Relaxed structures: TaNbVN3

One point defect at a time was put into TaNbVN3: N vacancy (next to 3 Nb and 3 Ta); V vacancy; Nb-on-V antisite. The perfect cell has 24 atoms. Its lattice was held, and the atoms relaxed.

TaNbVN3 (P3m1), relaxed in PBEsol (VASP):
{"group": "P3m1", "cell": {"a": 2.873, "c": 8.355}, "sites": [["N", "1c", "2/3", "1/3", 0.3459], ["N", "1c", "2/3", "1/3", 0.6549], ["N", "1c", "2/3", "1/3", 0.9994], ["Nb", "1a", 0, 0, 0.1731], ["Ta", "1a", 0, 0, 0.8271], ["V", "1a", 0, 0, 0.4996]]}

A neutral N vacancy (next to 3 Nb and 3 Ta) in TaNbVN3 (P3m1), 24-atom cell, relaxed in PBEsol (VASP):
{"group": "P3m1", "cell": {"a": 5.746, "c": 8.355}, "sites": [["N", "1a", 0, 0, 0.3456], ["N", "1a", 0, 0, 0.6549], ["N", "3d", 0.0004, 0.5002, 0.0007], ["N", "3d", 0.0006, 0.5003, 0.654], ["N", "3d", 0.0006, 0.5003, 0.345], ["Nb", "1c", "2/3", "1/3", 0.8275], ["Nb", "3d", 0.1668, 0.3336, 0.825], ["Ta", "1c", "2/3", "1/3", 0.1722], ["Ta", "3d", 0.1665, 0.3331, 0.1746], ["V", "1c", "2/3", "1/3", 0.5005], ["V", "3d", 0.1661, 0.3323, 0.5003]]}

A neutral V vacancy in TaNbVN3 (P3m1), 24-atom cell, spin-polarized, relaxed in PBEsol (VASP):
{"group": "P3m1", "cell": {"a": 5.746, "c": 8.355}, "sites": [["N", "1b", "1/3", "2/3", 0.0008], ["N", "1b", "1/3", "2/3", 0.3467], ["N", "1b", "1/3", "2/3", 0.6519], ["N", "3d", 0.3305, 0.1652, 0.0007], ["N", "3d", 0.3527, 0.1763, 0.339], ["N", "3d", 0.3535, 0.1767, 0.6604], ["Nb", "1a", 0, 0, 0.8133], ["Nb", "3d", 0.5012, 0.0024, 0.8273], ["Ta", "1a", 0, 0, 0.1868], ["Ta", "3d", 0.5009, 0.0017, 0.1722], ["V", "3d", 0.5076, 0.0153, 0.5004]]}

A neutral Nb-on-V antisite in TaNbVN3 (P3m1), 24-atom cell, relaxed in PBEsol (VASP):
{"group": "P3m1", "cell": {"a": 5.746, "c": 8.355}, "sites": [["N", "1b", "1/3", "2/3", 0.0005], ["N", "1b", "1/3", "2/3", 0.3443], ["N", "1b", "1/3", "2/3", 0.6548], ["N", "3d", 0.3351, 0.1676, 0.0005], ["N", "3d", 0.3382, 0.1691, 0.3413], ["N", "3d", 0.339, 0.1695, 0.6582], ["Nb", "1a", 0, 0, 0.5006], ["Nb", "1a", 0, 0, 0.8305], ["Nb", "3d", 0.0001, 0.5, 0.8278], ["Ta", "1a", 0, 0, 0.1693], ["Ta", "3d", 0, 0.5, 0.1719], ["V", "3d", 0.0016, 0.5008, 0.5003]]}
